Relaxed structures: ScAlN2

Biaxial strain was applied to ScAlN2 in the (100) plane. Positive strain is tensile. Indices refer to the conventional cell of the ordered crystal (P4/mmm). On the cubic axes of the simpler crystal in which Al and Sc aren't told apart, (100) is of the type {110}. The atoms and the rest of the lattice relaxed, so that the only stress is the imposed one.

ScAlN2 (P4/mmm), -0.8% biaxial strain in the (100) plane, relaxed in PBEsol:
{"group": "Pmmm", "cell": {"a": 3.009, "b": 3.044, "c": 4.275}, "sites": [["Al", "1a", 0, 0, 0], ["N", "1c", 0, 0, 0.5], ["N", "1f", 0.5, 0.5, 0], ["Sc", "1h", 0.5, 0.5, 0.5]]}

ScAlN2 (P4/mmm), +0.8% biaxial strain in the (100) plane, relaxed in PBEsol:
{"group": "Pmmm", "cell": {"a": 3.024, "b": 3.058, "c": 4.344}, "sites": [["Al", "1a", 0, 0, 0], ["N", "1c", 0, 0, 0.5], ["N", "1f", 0.5, 0.5, 0], ["Sc", "1h", 0.5, 0.5, 0.5]]}

ScAlN2 (P4/mmm), +1.6% biaxial strain in the (100) plane, relaxed in PBEsol:
{"group": "Pmmm", "cell": {"a": 3.015, "b": 3.082, "c": 4.379}, "sites": [["Al", "1a", 0, 0, 0], ["N", "1c", 0, 0, 0.5], ["N", "1f", 0.5, 0.5, 0], ["Sc", "1h", 0.5, 0.5, 0.5]]}

ScAlN2 (P4/mmm), +1.6% biaxial strain in the (100) plane, other dimensions held, relaxed in PBEsol:
{"group": "Pmmm", "cell": {"a": 3.034, "b": 3.082, "c": 4.379}, "sites": [["Al", "1a", 0, 0, 0], ["N", "1c", 0, 0, 0.5], ["N", "1f", 0.5, 0.5, 0], ["Sc", "1h", 0.5, 0.5, 0.5]]}
